Monoclinic Cr2InGaO6 from first principles

This crystal was derived from MoAlO3 (P21/m) by replacing Al by Ga, then replacing 50% of the Ga by In in an ordered pattern, then replacing Mo by Cr.

Our DFT code relaxed the cell in PBEsol, with our DFT code's soft PAW datasets, plane waves to 420 eV, Gaussian smearing of 0.1 eV. That geometry also served for rev-vdW-DF2+U (VASP; U = 3 eV on Cr d, U = 3.5 eV on Mo d). A copy was also relaxed with r2SCAN (our DFT code).

Computing times, on virtual CPUs of a shared AMD EPYC server
Method | k-points | One run
PBEsol (our DFT code) | 6×9×4 | 1.7 min on 1 CPU
rev-vdW-DF2+U (VASP) | 6×9×4 | not given
r2SCAN (our DFT code) | 6×9×4 | 75 s on 1 CPU
N12-SX (VASP) | 4×5×2 | not given
HSE06 (our DFT code) | 6×9×4 | 2 min on 8 CPUs
PBEsol+DMFT (w2dynamics) | 12×8×6 | not given
One run is the wall time to compute the 10-atom cell from scratch, at fixed geometry with those k-points, plus any analysis of its bands, orbitals and charges, which differs between methods. DMFT's k-points and times are for primitive cells, which can have fewer atoms, and one run covers its bands and all the iterations of its loop.

An atom moved by 1.0 Å as the cell relaxed, so its bonds may not be those that it was built with. Bulk Cr2InGaO6 was computed with parallel spins. At its relaxed geometry under PBEsol, the lower of two antiparallel starts ends about 15 meV per magnetic atom higher, and no other order was tried.

Property | Method and value
Band gap (eV) | PBEsol gives 0.00, rev-vdW-DF2+U gives 0.73, r2SCAN gives 0.77
Formation energy (eV/atom) | PBEsol gives −1.745, r2SCAN gives −2.057
Spin moment per atom (μB) | PBEsol gives 0.60, rev-vdW-DF2+U gives 0.60, r2SCAN gives 0.60
Volume per atom (Å³) | PBEsol gives 10.73, r2SCAN gives 10.83

It has no band gap in PBEsol, and the states at the Fermi level are mainly Cr d and O p. The machine-learned potential MACE-MPA-0 has no result, as it relaxes the parent to another structure. Dynamical mean-field theory (PBEsol+DMFT in w2dynamics; U = 5.7 eV and J = 0.7 eV on Cr d; a static U of 8 eV on O p) describes the paramagnet at 600 K. Such results depend on U and J, and a gap is typically 0.6 eV off. The paramagnet is an insulator, whose states are 81% Cr d just below the gap and 11% just above. It has a gap of about 1.6 eV and unscreened d moments of up to 2.9 μB.

At 0 K, PBEsol finds no imaginary vibration at the zone centre.

The crystal is monoclinic (Pm). Its primitive cell in extended XYZ format, in Å:
10
Lattice="4.7338 0 -1.0899 0 3.1052 0 -3.2528 0 8.052" pbc="T T T"
O 0.411 2.329 1.985
O 0.737 0.776 4.131
O 2.812 2.329 2.44
O -1.198 0.776 5.712
O 1.074 2.329 6.229
O 1.893 0.776 0.288
In 3.278 2.329 0.18
Ga -2.704 0.776 6.763
Cr -0.411 2.329 4.757
Cr 1.513 0.776 2.327